Crystal record: Hg8S3O2SeTe2 (Pmm2)

Hg8S3O2SeTe2 was built from Cd8S5SeTe2 (Pmm2; itself made from CdS by substitution) by replacing 40% of the S by O in an ordered pattern, then replacing Cd by Hg.

Method
PBEsol: plane-wave DFT (VASP), gave the structure
SevenNet-l3i5: machine-learned potential, relaxed for itself

Computing times, on virtual CPUs of a shared Intel Xeon server
Method | k-points | One run
PBEsol (VASP) | 6×3×2 | 3.7 min on 4 CPUs
SevenNet-l3i5 | n/a | 1 s on 1 CPU
One run is the wall time to compute the 16-atom cell from scratch, at fixed geometry with those k-points, plus any analysis of its bands, orbitals and charges, which differs between methods.

A machine-learned potential finds that this structure, once disturbed, distorts and gains at least 24 meV per atom. The formation energy's elemental references include the S8 molecule. Optical values are for the mean permittivity over polarisations, from direct transitions, broadened by 0.1 eV or more, and lack excitons, local fields and phonons. They have a k-mesh of their own (8×4×4), which can leave them a few per cent off. Free electrons have Gaussian fillings of 0.2 eV here, and an assumed damping of 0.1 eV. In tests on known metals, the reflectance of orange or red light was typically 5 points off, but up to 30 in coloured ones such as copper and gold. In tests on known crystals, the index and extinction at 193 nm were typically 0.1 off, and at times 0.6.

Structure
The crystal is orthorhombic, Pmm2 (No. 25), with a = 4.121 Å, b = 8.442 Å, c = 11.788 Å. Its sites are S 2g (0, 0.250, 0.6266), 1d (1/2, 1/2, 0.8613); O 1c (1/2, 0, 0.8536), 1d (1/2, 1/2, 0.3987); Se 1c (1/2, 0, 0.3744); Hg 1a (0, 0, 0.9427), 2h (1/2, 0.294, 0.2798), 1a (0, 0, 0.5090), 1b (0, 1/2, 0.5071), 2h (1/2, 0.237, 0.7541), 1b (0, 1/2, 0.9876); Te 2g (0, 0.236, 0.1223).

Stability
At 0 K, SevenNet-l3i5 finds a vibration that is very soft or unstable.

Properties
Property | PBEsol | SevenNet-l3i5
Formation energy (eV/atom) | −0.118 | −0.114
Volume per atom (Å³) | 25.63 | 26.99
Reflectance at 589 nm (%) | 29.1 | n/a
Refractive index at 589 nm | 2.81 | n/a
Extinction coefficient at 193 nm | 1.68 | n/a

It has no band gap in PBEsol.